Relaxed structures: HfTi3O8

The amount of Cl in HfTi3O8 was varied, by putting it in place of one O atom (site 3 of 4) in cells of 24 and 12 atoms. In each cell the atoms and the lattice relaxed.

HfTi3O8 (P2/m), relaxed in PBE+U (SIESTA):
{"group": "P2/m", "cell": {"a": 4.704, "b": 3.081, "c": 9.414, "beta": 90.15}, "sites": [["Hf", "1f", 0, 0.5, 0.5], ["O", "2m", 0.1917, 0, 0.0958], ["O", "2m", 0.2063, 0, 0.6032], ["O", "2n", 0.3059, 0.5, 0.8524], ["O", "2n", 0.3113, 0.5, 0.3384], ["Ti", "1b", 0, 0.5, 0], ["Ti", "2m", 0.4998, 0, 0.2427]]}

Cl substituting for O (site 3 of 4) in HfTi3O8 (P2/m), 6.25% Cl, spin-polarized, relaxed in PBEsol (VASP):
24
Lattice="-4.7718 3.0424 0.1187 4.7718 3.0424 -0.1187 0.2393 -3.0424 -9.4389" pbc="T T T"
Ti 0.093 -1.367 -9.267
Ti 0.093 1.367 -9.267
O 3.969 0 -8.605
O -0.875 0 -8.363
O 1.577 -1.526 -8.043
O 1.577 1.526 -8.043
Ti 2.685 0 -7.197
Ti -2.39 0 -7.04
O 3.42 1.502 -6.303
O -1.352 1.541 -6.185
O 1.15 0 -5.751
O 1.131 3.042 -5.752
Hf 0.191 -1.469 -4.765
Hf 0.191 1.469 -4.765
O -0.72 0 -3.763
O -0.734 3.042 -3.761
O 1.702 1.578 -3.318
O -3.07 1.464 -3.199
Ti -1.97 3.042 -2.417
Ti 2.279 3.042 -2.258
O -1.428 1.566 -1.357
O -1.428 4.519 -1.357
Cl -3.887 3.042 -1.014
O 0.906 3.042 -0.914

Cl substituting for O (site 3 of 4) in HfTi3O8 (P2/m), 6.25% Cl, spin-polarized, relaxed in PBE+U (SIESTA):
24
Lattice="-4.8368 3.0967 0.1246 4.8368 3.0967 -0.1246 0.2499 -3.0967 -9.6123" pbc="T T T"
Ti 0.092 -1.388 -9.443
Ti 0.092 1.388 -9.443
O 4.031 0 -8.753
O -0.931 0 -8.555
O 1.599 -1.525 -8.158
O 1.599 1.525 -8.158
Ti 2.673 0 -7.366
Ti -2.371 0 -7.114
O 3.472 1.55 -6.42
O -1.365 1.547 -6.295
O 1.126 3.097 -5.857
O 1.185 0 -5.825
Hf 0.198 -1.494 -4.858
Hf 0.198 1.494 -4.858
O -0.719 0 -3.852
O -0.722 3.097 -3.837
O 1.734 1.59 -3.387
O -3.103 1.507 -3.263
Ti -2.041 3.097 -2.529
Ti 2.358 3.097 -2.273
O -1.443 1.583 -1.406
O -1.443 4.61 -1.406
Cl -3.894 3.097 -0.967
O 0.924 3.097 -0.934

Cl substituting for O (site 3 of 4) in HfTi3O8 (P2/m), 12.5% Cl, spin-polarized, relaxed in PBEsol (VASP):
12
Lattice="0 3.0563 0 -4.8333 0 0.2309 -0.462 0 9.6246" pbc="T T T"
Ti -0.35 1.528 0.296
O -1.239 0 1.087
O -3.644 1.528 1.724
Ti -2.657 0 2.537
O -1.729 1.528 3.387
O -4.055 0 3.992
Hf -4.954 1.528 4.948
O -1.049 0 5.811
O -3.404 1.528 6.33
Ti -2.403 0 7.104
O -1.807 1.528 8.232
Cl -4.251 0 8.873

Cl substituting for O (site 3 of 4) in HfTi3O8 (P2/m), 12.5% Cl, spin-polarized, relaxed in PBE+U (SIESTA):
12
Lattice="0 3.1355 0 -4.9063 0 0.2227 -0.4449 0 9.7871" pbc="T T T"
Ti -0.351 1.568 0.3
O -1.323 0 1.163
O -3.682 1.568 1.803
Ti -2.66 0 2.542
O -1.763 1.568 3.482
O -4.135 0 4.073
Hf -5.018 1.568 5.004
O -1.043 0 5.908
O -3.411 1.568 6.399
Ti -2.424 0 7.207
O -1.806 1.568 8.292
Cl -4.268 0 8.992
